Relaxed structures: Y3ScGeBiTe2

In Y3ScGeBiTe2, every Te atom was replaced by S or Se. Each began in the structure of Y3ScGeBiTe2, and the atoms and the lattice relaxed within its symmetry.

Y3ScGeBiTe2 (Pm), relaxed in r2SCAN+SOC (our DFT code):
{"group": "Pm", "cell": {"a": 7.452, "b": 4.283, "c": 7.454, "beta": 108.84}, "sites": [["Bi", "1b", 0.9911, 0.5, 0.5032], ["Ge", "1a", 0.9933, 0, 0.9931], ["Sc", "1b", 0.7857, 0.5, 0.7821], ["Te", "1a", 0.5081, 0, 0.5081], ["Te", "1b", 0.503, 0.5, 0.9918], ["Y", "1a", 0.2328, 0, 0.7573], ["Y", "1a", 0.7617, 0, 0.2364], ["Y", "1b", 0.2243, 0.5, 0.2279]]}

Y3ScGeBiTe2 (Pm), relaxed in HSE03 (our DFT code):
{"group": "Pm", "cell": {"a": 7.436, "b": 4.273, "c": 7.446, "beta": 108.95}, "sites": [["Bi", "1b", 0.9909, 0.5, 0.5032], ["Ge", "1a", 0.993, 0, 0.9928], ["Sc", "1b", 0.7844, 0.5, 0.7811], ["Te", "1a", 0.5093, 0, 0.5094], ["Te", "1b", 0.5029, 0.5, 0.9916], ["Y", "1a", 0.2336, 0, 0.7575], ["Y", "1a", 0.7612, 0, 0.2361], ["Y", "1b", 0.2247, 0.5, 0.2283]]}

Y3ScGeBiTe2 (Pm), relaxed in HSE06 (our DFT code):
{"group": "Pm", "cell": {"a": 7.431, "b": 4.27, "c": 7.44, "beta": 108.95}, "sites": [["Bi", "1b", 0.9909, 0.5, 0.5032], ["Ge", "1a", 0.993, 0, 0.9928], ["Sc", "1b", 0.7846, 0.5, 0.7811], ["Te", "1a", 0.5093, 0, 0.5095], ["Te", "1b", 0.5029, 0.5, 0.9916], ["Y", "1a", 0.2334, 0, 0.7573], ["Y", "1a", 0.7613, 0, 0.2363], ["Y", "1b", 0.2246, 0.5, 0.2283]]}

Y3ScGeBiTe2 (Pm), relaxed in optB88-vdW (SIESTA):
{"group": "Pm", "cell": {"a": 7.446, "b": 4.283, "c": 7.454, "beta": 108.88}, "sites": [["Bi", "1b", 0.9911, 0.5, 0.5028], ["Ge", "1a", 0.9938, 0, 0.9935], ["Sc", "1b", 0.7849, 0.5, 0.7821], ["Te", "1a", 0.5084, 0, 0.5085], ["Te", "1b", 0.5024, 0.5, 0.9918], ["Y", "1a", 0.2333, 0, 0.7575], ["Y", "1a", 0.761, 0, 0.2356], ["Y", "1b", 0.2251, 0.5, 0.2282]]}

Y3ScGeBiS2 (Pm), relaxed in PBEsol (our DFT code):
{"group": "Pm", "cell": {"a": 6.917, "b": 4.027, "c": 6.998, "beta": 108.93}, "sites": [["Bi", "1b", 0.9915, 0.5, 0.5077], ["Ge", "1a", 0.9919, 0, 0.9894], ["S", "1a", 0.5069, 0, 0.5059], ["S", "1b", 0.5043, 0.5, 0.9949], ["Sc", "1b", 0.7475, 0.5, 0.7688], ["Y", "1a", 0.275, 0, 0.7657], ["Y", "1a", 0.73, 0, 0.228], ["Y", "1b", 0.2528, 0.5, 0.2396]]}

Y3ScGeBiS2 (Pm), relaxed in r2SCAN+SOC (our DFT code):
{"group": "Pm", "cell": {"a": 7.002, "b": 4.085, "c": 7.092, "beta": 108.92}, "sites": [["Bi", "1b", 0.991, 0.5, 0.5066], ["Ge", "1a", 0.9925, 0, 0.9908], ["S", "1a", 0.5046, 0, 0.5043], ["S", "1b", 0.5041, 0.5, 0.9941], ["Sc", "1b", 0.7556, 0.5, 0.7734], ["Y", "1a", 0.27, 0, 0.7641], ["Y", "1a", 0.733, 0, 0.2289], ["Y", "1b", 0.2491, 0.5, 0.2378]]}

Y3ScGeBiS2 (Pm), relaxed in HSE03 (our DFT code):
{"group": "Pm", "cell": {"a": 6.99, "b": 4.078, "c": 7.088, "beta": 108.96}, "sites": [["Bi", "1b", 0.9909, 0.5, 0.5069], ["Ge", "1a", 0.9925, 0, 0.9904], ["S", "1a", 0.5054, 0, 0.5052], ["S", "1b", 0.5042, 0.5, 0.9939], ["Sc", "1b", 0.7546, 0.5, 0.7729], ["Y", "1a", 0.271, 0, 0.7643], ["Y", "1a", 0.7328, 0, 0.2284], ["Y", "1b", 0.2488, 0.5, 0.2379]]}

Y3ScGeBiS2 (Pm), relaxed in HSE06 (our DFT code):
{"group": "Pm", "cell": {"a": 6.984, "b": 4.077, "c": 7.086, "beta": 108.97}, "sites": [["Bi", "1b", 0.9908, 0.5, 0.5068], ["Ge", "1a", 0.9925, 0, 0.9904], ["S", "1a", 0.5053, 0, 0.5052], ["S", "1b", 0.5042, 0.5, 0.9939], ["Sc", "1b", 0.7552, 0.5, 0.7732], ["Y", "1a", 0.2705, 0, 0.7641], ["Y", "1a", 0.7331, 0, 0.2286], ["Y", "1b", 0.2484, 0.5, 0.2378]]}

Y3ScGeBiS2 (Pm), relaxed in optB88-vdW (SIESTA):
{"group": "Pm", "cell": {"a": 7.004, "b": 4.088, "c": 7.096, "beta": 108.97}, "sites": [["Bi", "1b", 0.9914, 0.5, 0.5066], ["Ge", "1a", 0.9925, 0, 0.9906], ["S", "1a", 0.506, 0, 0.5058], ["S", "1b", 0.5041, 0.5, 0.9943], ["Sc", "1b", 0.7517, 0.5, 0.7714], ["Y", "1a", 0.2723, 0, 0.7651], ["Y", "1a", 0.7316, 0, 0.228], ["Y", "1b", 0.2504, 0.5, 0.2382]]}

Y3ScGeBiSe2 (Pm), relaxed in PBEsol (our DFT code):
{"group": "Pm", "cell": {"a": 7.057, "b": 4.11, "c": 7.149, "beta": 108.96}, "sites": [["Bi", "1b", 0.9909, 0.5, 0.5058], ["Ge", "1a", 0.9925, 0, 0.9907], ["Sc", "1b", 0.7619, 0.5, 0.7741], ["Se", "1a", 0.5079, 0, 0.5069], ["Se", "1b", 0.5035, 0.5, 0.994], ["Y", "1a", 0.2596, 0, 0.7624], ["Y", "1a", 0.7414, 0, 0.2307], ["Y", "1b", 0.2422, 0.5, 0.2354]]}

Y3ScGeBiSe2 (Pm), relaxed in r2SCAN+SOC (our DFT code):
{"group": "Pm", "cell": {"a": 7.156, "b": 4.162, "c": 7.233, "beta": 108.91}, "sites": [["Bi", "1b", 0.9909, 0.5, 0.5052], ["Ge", "1a", 0.993, 0, 0.9917], ["Sc", "1b", 0.7678, 0.5, 0.777], ["Se", "1a", 0.506, 0, 0.5056], ["Se", "1b", 0.5034, 0.5, 0.9935], ["Y", "1a", 0.2556, 0, 0.7614], ["Y", "1a", 0.7439, 0, 0.2316], ["Y", "1b", 0.2394, 0.5, 0.2341]]}

Y3ScGeBiSe2 (Pm), relaxed in HSE03 (our DFT code):
{"group": "Pm", "cell": {"a": 7.144, "b": 4.155, "c": 7.232, "beta": 109.01}, "sites": [["Bi", "1b", 0.9907, 0.5, 0.5053], ["Ge", "1a", 0.9928, 0, 0.9913], ["Sc", "1b", 0.7665, 0.5, 0.7762], ["Se", "1a", 0.5071, 0, 0.5067], ["Se", "1b", 0.5034, 0.5, 0.9934], ["Y", "1a", 0.2566, 0, 0.7617], ["Y", "1a", 0.7437, 0, 0.2311], ["Y", "1b", 0.2393, 0.5, 0.2343]]}

Y3ScGeBiSe2 (Pm), relaxed in HSE06 (our DFT code):
{"group": "Pm", "cell": {"a": 7.139, "b": 4.153, "c": 7.228, "beta": 109.01}, "sites": [["Bi", "1b", 0.9907, 0.5, 0.5053], ["Ge", "1a", 0.9928, 0, 0.9913], ["Sc", "1b", 0.7669, 0.5, 0.7763], ["Se", "1a", 0.5071, 0, 0.5067], ["Se", "1b", 0.5034, 0.5, 0.9934], ["Y", "1a", 0.2562, 0, 0.7616], ["Y", "1a", 0.7439, 0, 0.2313], ["Y", "1b", 0.2391, 0.5, 0.2342]]}

Y3ScGeBiSe2 (Pm), relaxed in optB88-vdW (SIESTA):
{"group": "Pm", "cell": {"a": 7.156, "b": 4.169, "c": 7.242, "beta": 108.97}, "sites": [["Bi", "1b", 0.9911, 0.5, 0.5051], ["Ge", "1a", 0.9932, 0, 0.9918], ["Sc", "1b", 0.7659, 0.5, 0.7762], ["Se", "1a", 0.5065, 0, 0.5063], ["Se", "1b", 0.5034, 0.5, 0.9936], ["Y", "1a", 0.2565, 0, 0.7619], ["Y", "1a", 0.7436, 0, 0.231], ["Y", "1b", 0.2398, 0.5, 0.2341]]}

Y3ScGeBiSe2 (Pm), held on the lattice of Y3ScGeBiTe2, relaxed in r2SCAN (our DFT code):
{"group": "Pm", "cell": {"a": 7.456, "b": 4.286, "c": 7.457, "beta": 108.83}, "sites": [["Bi", "1b", 0.9889, 0.5, 0.505], ["Ge", "1a", 0.9952, 0, 0.9942], ["Sc", "1b", 0.7824, 0.5, 0.7884], ["Se", "1a", 0.496, 0, 0.4954], ["Se", "1b", 0.5036, 0.5, 0.992], ["Y", "1a", 0.2515, 0, 0.7592], ["Y", "1a", 0.7456, 0, 0.2308], ["Y", "1b", 0.2368, 0.5, 0.2349]]}

Y3ScGeBiSe2 (Pm), held on the lattice of Y3ScGeBiTe2, relaxed in PBEsol (our DFT code):
{"group": "Pm", "cell": {"a": 7.339, "b": 4.229, "c": 7.365, "beta": 108.89}, "sites": [["Bi", "1b", 0.9902, 0.5, 0.5055], ["Ge", "1a", 0.9938, 0, 0.9923], ["Sc", "1b", 0.7728, 0.5, 0.7817], ["Se", "1a", 0.5019, 0, 0.5015], ["Se", "1b", 0.5035, 0.5, 0.9934], ["Y", "1a", 0.2563, 0, 0.7612], ["Y", "1a", 0.7435, 0, 0.2303], ["Y", "1b", 0.2381, 0.5, 0.2341]]}

Y3ScGeBiSe2 (Pm), held on the lattice of Y3ScGeBiTe2, relaxed in r2SCAN+SOC (our DFT code):
{"group": "Pm", "cell": {"a": 7.452, "b": 4.283, "c": 7.454, "beta": 108.84}, "sites": [["Bi", "1b", 0.9891, 0.5, 0.505], ["Ge", "1a", 0.9951, 0, 0.9941], ["Sc", "1b", 0.7819, 0.5, 0.7879], ["Se", "1a", 0.4965, 0, 0.496], ["Se", "1b", 0.5036, 0.5, 0.9921], ["Y", "1a", 0.2515, 0, 0.7593], ["Y", "1a", 0.7457, 0, 0.2309], ["Y", "1b", 0.2366, 0.5, 0.2347]]}

Y3ScGeBiSe2 (Pm), held on the lattice of Y3ScGeBiTe2, relaxed in HSE03 (our DFT code):
{"group": "Pm", "cell": {"a": 7.436, "b": 4.273, "c": 7.446, "beta": 108.95}, "sites": [["Bi", "1b", 0.9891, 0.5, 0.5053], ["Ge", "1a", 0.9945, 0, 0.9932], ["Sc", "1b", 0.78, 0.5, 0.7864], ["Se", "1a", 0.498, 0, 0.4976], ["Se", "1b", 0.5039, 0.5, 0.9922], ["Y", "1a", 0.2528, 0, 0.7598], ["Y", "1a", 0.7454, 0, 0.2305], ["Y", "1b", 0.2364, 0.5, 0.235]]}

Y3ScGeBiSe2 (Pm), held on the lattice of Y3ScGeBiTe2, relaxed in HSE06 (our DFT code):
{"group": "Pm", "cell": {"a": 7.432, "b": 4.27, "c": 7.44, "beta": 108.95}, "sites": [["Bi", "1b", 0.9891, 0.5, 0.5053], ["Ge", "1a", 0.9944, 0, 0.9932], ["Sc", "1b", 0.7804, 0.5, 0.7865], ["Se", "1a", 0.498, 0, 0.4976], ["Se", "1b", 0.5039, 0.5, 0.9921], ["Y", "1a", 0.2524, 0, 0.7597], ["Y", "1a", 0.7456, 0, 0.2306], ["Y", "1b", 0.2362, 0.5, 0.2349]]}

Y3ScGeBiSe2 (Pm), held on the lattice of Y3ScGeBiTe2, relaxed in optB88-vdW (SIESTA):
{"group": "Pm", "cell": {"a": 7.446, "b": 4.282, "c": 7.455, "beta": 108.87}, "sites": [["Bi", "1b", 0.9899, 0.5, 0.5047], ["Ge", "1a", 0.9947, 0, 0.9935], ["Sc", "1b", 0.7775, 0.5, 0.7852], ["Se", "1a", 0.4994, 0, 0.4991], ["Se", "1b", 0.5031, 0.5, 0.9928], ["Y", "1a", 0.2531, 0, 0.7601], ["Y", "1a", 0.7456, 0, 0.2303], ["Y", "1b", 0.2369, 0.5, 0.2342]]}
